Tetragonal La2ScZn from first principles

La2ScZn was modelled from La2ScAg (P4mm) by replacing Ag by Zn.

How was it computed?
PBEsol: plane-wave DFT (our DFT code), gave the structure
HSE06: hybrid DFT (our DFT code), relaxed for itself

Computing times, on virtual CPUs of a shared AMD EPYC server
Method | k-points | One run
PBEsol (our DFT code) | 10×10×4 | 28 s on 1 CPU
HSE06 (our DFT code) | 8×8×3 | 69 s on 2 CPUs
One run is the wall time to compute the 4-atom cell from scratch, at fixed geometry with those k-points, plus any analysis of its bands, orbitals and charges, which differs between methods.

The plasma energy is the unscreened one, from the bands' slopes on the Fermi surface, which was sampled on a fine grid of its own, and not on the k-mesh. It is not the plasmon's energy, which is shifted by transitions between bands. Among metals that have been measured, Drude fits to optical data mostly come within 10% of such values for simple and noble metals. They are up to about 40% lower for transition metals and their compounds, and lower still for strongly correlated ones. The mean over directions is a root mean square. The product ρλ of resistivity and mean free path follows from the Fermi surface alone, which was sampled on a fine grid of its own, and not on the k-mesh. It assumes one mean free path λ for all electrons, and gives neither ρ nor λ by itself. The smaller it is, the less resistivity a thin film's or wire's surfaces add. As a guide to real films it is rough: among metals that have been measured, fits to resistivity against thickness match it for some, and are larger for most, at times tenfold. The mean over directions is a harmonic one, and can be far from the value in any one direction: here the values in the basal plane and along c differ by a factor of up to 1.6. HSE06 tends to make a metal's bands too wide and its moments too large, so a GGA is often nearer to measurement.

What does the calculation predict?
Property | PBEsol | HSE06
Formation energy (eV/atom) | −0.133 | −0.139
Volume per atom (Å³) | 25.94 | 28.96
Drude plasma energy (mean over directions), in eV | 3.87 | n/a
Resistivity times mean free path, ρλ (mean over directions), in 10⁻¹⁶ Ω m² | 12.1 | n/a

It has no band gap in PBEsol, and the states at the Fermi level are mainly La d and Sc d. It has none in HSE06 either. LDA in the program GPAW has no result, as it didn't converge within the allowed steps. r2SCAN-L in the program VASP has no result, as it failed a test of convergence.

What is known of its stability?
At 0 K, PBEsol finds no imaginary vibration in a supercell of 128 atoms.

Where are the atoms?
{"space_group": "P4mm (No. 99)", "abc_angstrom": [3.535, 3.535, 8.301], "angles": [90, 90, 90], "sites": [["Sc", "1a", 0, 0, 0.5907], ["Zn", "1b", 0.5, 0.5, 0.7531], ["La", "1a", 0, 0, 0], ["La", "1b", 0.5, 0.5, 0.3111]]}